Relaxed structures: PbSiAs2

In PbSiAs2, every Pb atom was replaced by Zn, Cd or Sn. Each began in the structure of PbSiAs2, and the atoms and the lattice relaxed within its symmetry.

ZnSiAs2 (P3m1), relaxed in LDA (GPAW):
{"group": "P3m1", "cell": {"a": 3.886, "c": 6.413}, "sites": [["As", "1a", 0, 0, 0.8819], ["As", "1c", "2/3", "1/3", 0.3697], ["Si", "1a", 0, 0, 0.5235], ["Zn", "1c", "2/3", "1/3", 0.985]]}

CdSiAs2 (P3m1), relaxed in LDA (GPAW):
{"group": "P3m1", "cell": {"a": 4.005, "c": 6.773}, "sites": [["As", "1a", 0, 0, 0.8561], ["As", "1c", "2/3", "1/3", 0.3845], ["Cd", "1c", "2/3", "1/3", 0.9999], ["Si", "1a", 0, 0, 0.5195]]}

CdSiAs2 (P3m1), held on the lattice of PbSiAs2, relaxed in LDA (GPAW):
{"group": "P3m1", "cell": {"a": 4.336, "c": 6.399}, "sites": [["As", "1a", 0, 0, 0.8795], ["As", "1c", "2/3", "1/3", 0.3872], ["Cd", "1c", "2/3", "1/3", 0.9753], ["Si", "1a", 0, 0, 0.5181]]}
